Relaxed structures: In3Se2

One point defect at a time was put into In3Se2: In-on-Se antisite; Se-on-In antisite (5-fold site); Se interstitial. The perfect cell has 30 atoms. Its lattice was held, and the atoms relaxed.

In3Se2 (Fdd2), relaxed in r2SCAN:
{"group": "Fdd2", "cell": {"a": 12.247, "b": 13.215, "c": 6.464}, "sites": [["In", "8a", 0, 0, 0.0057], ["In", "16b", 0.0521, 0.1467, 0.4707], ["Se", "16b", 0.1043, 0.1921, 0.8813]]}

A neutral In-on-Se antisite in In3Se2 (Fdd2), 30-atom cell, relaxed in PBEsol:
30
Lattice="-6.066 -6.5918 0 -6.066 6.5918 0 -6.066 0 -9.3958" pbc="T T T"
In -11.631 -1.801 -9.272
In -12.793 1.843 -9.165
Se -13.313 -4.106 -8.789
Se -10.883 3.976 -8.637
In -9.312 -3.121 -8.02
In -14.506 -1.572 -7.565
In -9.668 1.423 -7.566
Se -7.814 -0.804 -7.105
Se -10.257 -5.935 -7.022
In -11.998 -0.291 -6.298
In -6.64 1.81 -6.086
In -13.317 2.405 -6.087
In -11.408 4.862 -5.933
Se -10.827 -2.624 -5.52
In -9.001 3.235 -4.766
In -8.46 -1.409 -4.378
In -9.739 -5.171 -4.28
Se -13.918 -0.748 -4.043
Se -10.312 0.746 -3.989
In -6.121 0.093 -3.101
In -6.759 -4.595 -2.954
In -11.532 -1.744 -2.849
Se -4.841 -2.512 -2.449
Se -7.329 2.62 -2.384
In -9.195 -3.219 -1.509
In -2.429 -1.394 -1.353
In -9.807 1.561 -1.317
Se -7.929 -0.658 -0.83
Se -4.321 0.74 -0.832
In -6.012 6.502 -0.016

A neutral Se-on-In antisite (5-fold site) in In3Se2 (Fdd2), 30-atom cell, relaxed in PBEsol:
30
Lattice="-6.066 -6.5918 0 -6.066 6.5918 0 -6.066 0 -9.3958" pbc="T T T"
In -11.741 6.132 -9.395
In -11.89 -2.544 -9.167
In -12.896 2.003 -9.034
Se -10.842 3.671 -8.494
In -9.253 -3.13 -7.849
In -9.305 1.415 -7.626
In -14.046 -0.685 -7.514
Se -7.643 -0.78 -7.191
Se -10.222 -5.974 -7.074
Se -7.562 3.291 -6.727
In -11.537 0.13 -6.345
In -11.324 4.781 -5.926
Se -7.361 -3.928 -5.415
Se -10.718 -2.427 -5.44
In -8.34 -1.401 -4.521
In -9.938 -5.08 -4.406
In -9.055 3.446 -4.421
Se -10.242 0.759 -3.894
Se -14.005 -0.547 -3.799
In -6.479 -4.748 -3.108
In -6.083 -0.114 -3.038
In -11.651 -1.751 -2.885
Se -7.245 2.497 -2.516
Se -4.853 -2.62 -2.353
In -9.641 -3.541 -1.599
In -2.53 -1.353 -1.156
In -9.551 1.384 -1.164
Se -8.041 -1.099 -0.813
Se -7.338 -4.768 -0.606
Se -4.672 0.5 -0.644

A neutral Se-on-In antisite (5-fold site) in In3Se2 (Fdd2), 30-atom cell, relaxed in r2SCAN:
30
Lattice="-6.1237 -6.6075 0 -6.1237 6.6075 0 -6.1237 0 -9.6953" pbc="T T T"
In -11.967 -2.557 -9.554
In -13.069 1.994 -9.388
Se -11.005 3.641 -8.745
In -9.349 -3.072 -8.1
In -9.544 1.38 -7.777
In -14.148 -0.798 -7.699
Se -7.701 -0.744 -7.405
Se -10.227 -6.027 -7.253
Se -7.747 3.193 -6.885
In -11.705 0.06 -6.451
In -11.391 4.803 -6.22
Se -10.751 -2.421 -5.567
Se -7.421 -3.917 -5.459
In -8.342 -1.316 -4.706
In -9.904 -5.101 -4.634
In -9.182 3.507 -4.55
Se -10.402 0.773 -4.009
Se -14.113 -0.579 -3.862
In -6.022 0.04 -3.293
In -6.464 -4.649 -3.17
In -11.751 -1.852 -3.009
Se -7.378 2.48 -2.661
Se -4.917 -2.512 -2.463
In -9.735 -3.543 -1.585
In -2.583 -1.302 -1.22
In -9.624 1.268 -1.181
Se -7.383 -4.76 -0.722
Se -8.134 -1.143 -0.68
Se -4.725 0.556 -0.714
In -5.821 6.078 -0.053

A neutral Se interstitial in In3Se2 (Fdd2), 30-atom cell, relaxed in PBEsol:
31
Lattice="-6.066 -6.5918 0 -6.066 6.5918 0 -6.066 0 -9.3958" pbc="T T T"
In -12.762 1.925 -9.231
In -12.018 -2.386 -8.984
Se -10.75 3.766 -8.781
In -9.196 -3.308 -8.016
In -9.195 1.567 -8.009
Se -10.344 -5.865 -7.505
Se -7.557 -0.687 -7.092
In -11.193 -0.055 -6.863
In -14.046 -0.317 -6.754
Se -7.658 3.229 -6.555
In -11.35 4.519 -6.237
Se -13.424 2.586 -5.909
Se -10.748 -2.445 -5.636
In -6.165 1.184 -5.541
In -8.399 -1.682 -4.62
In -9.325 3.441 -4.421
Se -10.287 0.807 -4.284
In -9.831 -4.926 -3.882
Se -8.11 5.981 -3.887
In -6.627 -4.708 -3.373
In -11.723 -1.717 -3.093
In -6.493 -0.288 -2.875
Se -7.415 2.632 -2.541
Se -5.01 -2.626 -2.321
In -9.252 -2.847 -1.766
In -9.798 1.375 -1.415
Se -4.56 0.733 -1.261
In -2.675 -1.443 -1.163
Se -7.403 -4.594 -0.56
Se -8 -0.74 -0.618
In -5.943 6.155 -0.226

A neutral Se interstitial in In3Se2 (Fdd2), 30-atom cell, relaxed in r2SCAN:
31
Lattice="-6.1237 -6.6075 0 -6.1237 6.6075 0 -6.1237 0 -9.6953" pbc="T T T"
In -12.873 1.956 -9.634
In -12.243 -2.413 -9.429
Se -10.841 3.749 -9.028
In -9.222 -3.474 -8.304
In -9.308 1.555 -8.089
Se -16.407 0.632 -7.667
In -11.305 -0.406 -7.535
Se -7.44 -0.63 -7.211
In -13.993 -0.038 -6.727
Se -7.75 3.104 -6.597
In -11.442 4.399 -6.492
Se -13.587 2.671 -6.101
Se -10.833 -2.406 -5.806
In -6.021 1.206 -5.702
In -8.514 -1.532 -4.837
In -9.471 3.455 -4.566
Se -10.469 0.855 -4.341
Se -8.245 5.933 -4.031
In -9.89 -4.959 -3.851
In -6.8 -4.582 -3.447
In -11.85 -1.695 -3.276
In -6.586 -0.259 -3.005
Se -7.564 2.66 -2.597
Se -5.055 -2.601 -2.339
In -9.406 -2.84 -1.806
In -9.934 1.354 -1.616
Se -4.648 0.727 -1.356
In -2.675 -1.474 -1.144
Se -8.108 -0.733 -0.783
Se -7.587 -4.588 -0.398
In -12.072 -0.359 -0.277
